Relaxed structures: Al2NP

Biaxial strain was applied to Al2NP in the (0001) plane. Positive strain is tensile. Indices refer to the conventional cell of the ordered crystal (P3m1). The atoms and the rest of the lattice relaxed, so that the only stress is the imposed one.

Al2NP (P3m1), relaxed in r2SCAN (VASP):
{"group": "P3m1", "cell": {"a": 3.481, "c": 11.407}, "sites": [["Al", "1a", 0, 0, 0.2488], ["Al", "1a", 0, 0, 0.747], ["Al", "1b", "1/3", "2/3", 0.5426], ["Al", "1b", "1/3", "2/3", 0.9544], ["N", "1a", 0, 0, 0.5834], ["N", "1b", "1/3", "2/3", 0.7883], ["P", "1a", 0, 0, 0.0421], ["P", "1b", "1/3", "2/3", 0.3352]]}

Al2NP (P3m1), relaxed in PBEsol (VASP):
{"group": "P3m1", "cell": {"a": 3.477, "c": 11.433}, "sites": [["Al", "1a", 0, 0, 0.2484], ["Al", "1a", 0, 0, 0.7473], ["Al", "1b", "1/3", "2/3", 0.5441], ["Al", "1b", "1/3", "2/3", 0.9532], ["N", "1a", 0, 0, 0.5834], ["N", "1b", "1/3", "2/3", 0.7869], ["P", "1a", 0, 0, 0.0422], ["P", "1b", "1/3", "2/3", 0.3365]]}

Al2NP (P3m1), relaxed in vdW-DF2 (VASP):
{"group": "P3m1", "cell": {"a": 3.552, "c": 11.622}, "sites": [["Al", "1a", 0, 0, 0.2488], ["Al", "1a", 0, 0, 0.7463], ["Al", "1b", "1/3", "2/3", 0.5385], ["Al", "1b", "1/3", "2/3", 0.9577], ["N", "1a", 0, 0, 0.5832], ["N", "1b", "1/3", "2/3", "19/24"], ["P", "1a", 0, 0, 0.043], ["P", "1b", "1/3", "2/3", 0.3326]]}

Al2NP (P3m1), relaxed in BLYP (SIESTA):
{"group": "P3m1", "cell": {"a": 3.567, "c": 11.643}, "sites": [["Al", "1a", 0, 0, 0.249], ["Al", "1a", 0, 0, 0.7467], ["Al", "1b", "1/3", "2/3", 0.5403], ["Al", "1b", "1/3", "2/3", 0.9565], ["N", "1a", 0, 0, 0.5834], ["N", "1b", "1/3", "2/3", 0.7903], ["P", "1a", 0, 0, 0.0423], ["P", "1b", "1/3", "2/3", 0.3333]]}

Al2NP (P3m1), -1% biaxial strain in the (0001) plane, relaxed in r2SCAN (VASP):
{"group": "P3m1", "cell": {"a": 3.446, "c": 11.475}, "sites": [["Al", "1a", 0, 0, 0.248], ["Al", "1a", 0, 0, 0.7466], ["Al", "1b", "1/3", "2/3", 0.5416], ["Al", "1b", "1/3", "2/3", 0.9541], ["N", "1a", 0, 0, 0.5837], ["N", "1b", "1/3", "2/3", 0.7889], ["P", "1a", 0, 0, 0.0431], ["P", "1b", "1/3", "2/3", 0.3359]]}

Al2NP (P3m1), -1% biaxial strain in the (0001) plane, relaxed in PBEsol (VASP):
{"group": "P3m1", "cell": {"a": 3.443, "c": 11.508}, "sites": [["Al", "1a", 0, 0, 0.2475], ["Al", "1a", 0, 0, 0.7468], ["Al", "1b", "1/3", "2/3", 0.5429], ["Al", "1b", "1/3", "2/3", 0.9529], ["N", "1a", 0, 0, 0.5836], ["N", "1b", "1/3", "2/3", 0.7877], ["P", "1a", 0, 0, 0.0432], ["P", "1b", "1/3", "2/3", 0.3372]]}

Al2NP (P3m1), -1% biaxial strain in the (0001) plane, relaxed in vdW-DF2 (VASP):
{"group": "P3m1", "cell": {"a": 3.517, "c": 11.674}, "sites": [["Al", "1a", 0, 0, 0.2482], ["Al", "1a", 0, 0, 0.7461], ["Al", "1b", "1/3", "2/3", 0.538], ["Al", "1b", "1/3", "2/3", 0.9573], ["N", "1a", 0, 0, 0.5833], ["N", "1b", "1/3", "2/3", 0.792], ["P", "1a", 0, 0, 0.0437], ["P", "1b", "1/3", "2/3", 0.3333]]}

Al2NP (P3m1), -1% biaxial strain in the (0001) plane, relaxed in BLYP (SIESTA):
{"group": "P3m1", "cell": {"a": 3.531, "c": 11.708}, "sites": [["Al", "1a", 0, 0, 0.248], ["Al", "1a", 0, 0, 0.7465], ["Al", "1b", "1/3", "2/3", 0.5399], ["Al", "1b", "1/3", "2/3", 0.9559], ["N", "1a", 0, 0, 0.5836], ["N", "1b", "1/3", "2/3", 0.7907], ["P", "1a", 0, 0, 0.043], ["P", "1b", "1/3", "2/3", 0.3341]]}

Al2NP (P3m1), -0.5% biaxial strain in the (0001) plane, relaxed in r2SCAN (VASP):
{"group": "P3m1", "cell": {"a": 3.464, "c": 11.44}, "sites": [["Al", "1a", 0, 0, 0.2483], ["Al", "1a", 0, 0, 0.7468], ["Al", "1b", "1/3", "2/3", 0.5421], ["Al", "1b", "1/3", "2/3", 0.9543], ["N", "1a", 0, 0, 0.5836], ["N", "1b", "1/3", "2/3", 0.7886], ["P", "1a", 0, 0, 0.0426], ["P", "1b", "1/3", "2/3", 0.3355]]}

Al2NP (P3m1), -0.5% biaxial strain in the (0001) plane, relaxed in PBEsol (VASP):
{"group": "P3m1", "cell": {"a": 3.46, "c": 11.471}, "sites": [["Al", "1a", 0, 0, 0.2479], ["Al", "1a", 0, 0, 0.747], ["Al", "1b", "1/3", "2/3", 0.5434], ["Al", "1b", "1/3", "2/3", 0.953], ["N", "1a", 0, 0, 0.5835], ["N", "1b", "1/3", "2/3", 0.7873], ["P", "1a", 0, 0, 0.0427], ["P", "1b", "1/3", "2/3", 0.3369]]}

Al2NP (P3m1), -0.5% biaxial strain in the (0001) plane, relaxed in vdW-DF2 (VASP):
{"group": "P3m1", "cell": {"a": 3.534, "c": 11.648}, "sites": [["Al", "1a", 0, 0, 0.2485], ["Al", "1a", 0, 0, 0.7462], ["Al", "1b", "1/3", "2/3", 0.5382], ["Al", "1b", "1/3", "2/3", 0.9575], ["N", "1a", 0, 0, 0.5833], ["N", "1b", "1/3", "2/3", 0.7918], ["P", "1a", 0, 0, 0.0434], ["P", "1b", "1/3", "2/3", 0.333]]}

Al2NP (P3m1), -0.5% biaxial strain in the (0001) plane, relaxed in BLYP (SIESTA):
{"group": "P3m1", "cell": {"a": 3.549, "c": 11.676}, "sites": [["Al", "1a", 0, 0, 0.2485], ["Al", "1a", 0, 0, 0.7466], ["Al", "1b", "1/3", "2/3", 0.5401], ["Al", "1b", "1/3", "2/3", 0.9562], ["N", "1a", 0, 0, 0.5835], ["N", "1b", "1/3", "2/3", 0.7905], ["P", "1a", 0, 0, 0.0427], ["P", "1b", "1/3", "2/3", 0.3337]]}

Al2NP (P3m1), +0.5% biaxial strain in the (0001) plane, relaxed in r2SCAN (VASP):
{"group": "P3m1", "cell": {"a": 3.499, "c": 11.371}, "sites": [["Al", "1a", 0, 0, 0.2492], ["Al", "1a", 0, 0, 0.7472], ["Al", "1b", "1/3", "2/3", 0.5432], ["Al", "1b", "1/3", "2/3", 0.9545], ["N", "1a", 0, 0, 0.5833], ["N", "1b", "1/3", "2/3", 0.7879], ["P", "1a", 0, 0, 0.0416], ["P", "1b", "1/3", "2/3", 0.3349]]}

Al2NP (P3m1), +0.5% biaxial strain in the (0001) plane, relaxed in PBEsol (VASP):
{"group": "P3m1", "cell": {"a": 3.495, "c": 11.394}, "sites": [["Al", "1a", 0, 0, 0.2488], ["Al", "1a", 0, 0, 0.7475], ["Al", "1b", "1/3", "2/3", 0.5447], ["Al", "1b", "1/3", "2/3", 0.9533], ["N", "1a", 0, 0, 0.5833], ["N", "1b", "1/3", "2/3", 0.7864], ["P", "1a", 0, 0, 0.0416], ["P", "1b", "1/3", "2/3", 0.3362]]}

Al2NP (P3m1), +0.5% biaxial strain in the (0001) plane, relaxed in vdW-DF2 (VASP):
{"group": "P3m1", "cell": {"a": 3.57, "c": 11.594}, "sites": [["Al", "1a", 0, 0, 0.2492], ["Al", "1a", 0, 0, 0.7464], ["Al", "1b", "1/3", "2/3", 0.5388], ["Al", "1b", "1/3", "2/3", 0.9579], ["N", "1a", 0, 0, 0.5831], ["N", "1b", "1/3", "2/3", 0.7915], ["P", "1a", 0, 0, 0.0427], ["P", "1b", "1/3", "2/3", 0.3323]]}

Al2NP (P3m1), +0.5% biaxial strain in the (0001) plane, relaxed in BLYP (SIESTA):
{"group": "P3m1", "cell": {"a": 3.585, "c": 11.613}, "sites": [["Al", "1a", 0, 0, 0.2493], ["Al", "1a", 0, 0, 0.7469], ["Al", "1b", "1/3", "2/3", 0.5407], ["Al", "1b", "1/3", "2/3", 0.9567], ["N", "1a", 0, 0, 0.5833], ["N", "1b", "1/3", "2/3", 0.7901], ["P", "1a", 0, 0, 0.0419], ["P", "1b", "1/3", "2/3", 0.333]]}

Al2NP (P3m1), +1% biaxial strain in the (0001) plane, relaxed in r2SCAN (VASP):
{"group": "P3m1", "cell": {"a": 3.516, "c": 11.334}, "sites": [["Al", "1a", 0, 0, 0.2497], ["Al", "1a", 0, 0, 0.7474], ["Al", "1b", "1/3", "2/3", 0.5438], ["Al", "1b", "1/3", "2/3", 0.9546], ["N", "1a", 0, 0, 0.5832], ["N", "1b", "1/3", "2/3", 0.7874], ["P", "1a", 0, 0, 0.0411], ["P", "1b", "1/3", "2/3", 0.3346]]}

Al2NP (P3m1), +1% biaxial strain in the (0001) plane, relaxed in PBEsol (VASP):
{"group": "P3m1", "cell": {"a": 3.512, "c": 11.354}, "sites": [["Al", "1a", 0, 0, 0.2493], ["Al", "1a", 0, 0, 0.7477], ["Al", "1b", "1/3", "2/3", 0.5455], ["Al", "1b", "1/3", "2/3", 0.9533], ["N", "1a", 0, 0, 0.5831], ["N", "1b", "1/3", "2/3", 0.7859], ["P", "1a", 0, 0, 0.041], ["P", "1b", "1/3", "2/3", 0.3359]]}

Al2NP (P3m1), +1% biaxial strain in the (0001) plane, relaxed in vdW-DF2 (VASP):
{"group": "P3m1", "cell": {"a": 3.588, "c": 11.567}, "sites": [["Al", "1a", 0, 0, 0.2495], ["Al", "1a", 0, 0, 0.7465], ["Al", "1b", "1/3", "2/3", 0.5391], ["Al", "1b", "1/3", "2/3", 0.9581], ["N", "1a", 0, 0, 0.583], ["N", "1b", "1/3", "2/3", 0.7913], ["P", "1a", 0, 0, 0.0423], ["P", "1b", "1/3", "2/3", 0.3319]]}

Al2NP (P3m1), +1% biaxial strain in the (0001) plane, relaxed in BLYP (SIESTA):
{"group": "P3m1", "cell": {"a": 3.602, "c": 11.583}, "sites": [["Al", "1a", 0, 0, 0.2497], ["Al", "1a", 0, 0, 0.747], ["Al", "1b", "1/3", "2/3", 0.5411], ["Al", "1b", "1/3", "2/3", 0.9569], ["N", "1a", 0, 0, 0.5832], ["N", "1b", "1/3", "2/3", 0.7898], ["P", "1a", 0, 0, 0.0414], ["P", "1b", "1/3", "2/3", 0.3327]]}

Al2NP (P3m1), +1% biaxial strain in the (0001) plane, other dimensions held, relaxed in r2SCAN (VASP):
{"group": "P3m1", "cell": {"a": 3.516, "c": 11.407}, "sites": [["Al", "1a", 0, 0, 0.2494], ["Al", "1a", 0, 0, 0.7472], ["Al", "1b", "1/3", "2/3", 0.5431], ["Al", "1b", "1/3", "2/3", 0.9547], ["N", "1a", 0, 0, 0.5835], ["N", "1b", "1/3", "2/3", 0.7881], ["P", "1a", 0, 0, 0.0414], ["P", "1b", "1/3", "2/3", 0.3345]]}

Al2NP (P3m1), +1% biaxial strain in the (0001) plane, other dimensions held, relaxed in PBEsol (VASP):
{"group": "P3m1", "cell": {"a": 3.512, "c": 11.433}, "sites": [["Al", "1a", 0, 0, 0.2489], ["Al", "1a", 0, 0, 0.7475], ["Al", "1b", "1/3", "2/3", 0.5446], ["Al", "1b", "1/3", "2/3", 0.9534], ["N", "1a", 0, 0, 0.5834], ["N", "1b", "1/3", "2/3", 0.7867], ["P", "1a", 0, 0, 0.0414], ["P", "1b", "1/3", "2/3", 0.3358]]}

Al2NP (P3m1), +1% biaxial strain in the (0001) plane, other dimensions held, relaxed in vdW-DF2 (VASP):
{"group": "P3m1", "cell": {"a": 3.588, "c": 11.621}, "sites": [["Al", "1a", 0, 0, 0.2493], ["Al", "1a", 0, 0, 0.7464], ["Al", "1b", "1/3", "2/3", 0.5388], ["Al", "1b", "1/3", "2/3", 0.9581], ["N", "1a", 0, 0, 0.5832], ["N", "1b", "1/3", "2/3", 0.7917], ["P", "1a", 0, 0, 0.0424], ["P", "1b", "1/3", "2/3", 0.3319]]}

Al2NP (P3m1), +1% biaxial strain in the (0001) plane, other dimensions held, relaxed in BLYP (SIESTA):
{"group": "P3m1", "cell": {"a": 3.602, "c": 11.644}, "sites": [["Al", "1a", 0, 0, 0.2495], ["Al", "1a", 0, 0, 0.7468], ["Al", "1b", "1/3", "2/3", 0.5406], ["Al", "1b", "1/3", "2/3", 0.9569], ["N", "1a", 0, 0, 0.5834], ["N", "1b", "1/3", "2/3", 0.7903], ["P", "1a", 0, 0, 0.0416], ["P", "1b", "1/3", "2/3", 0.3326]]}
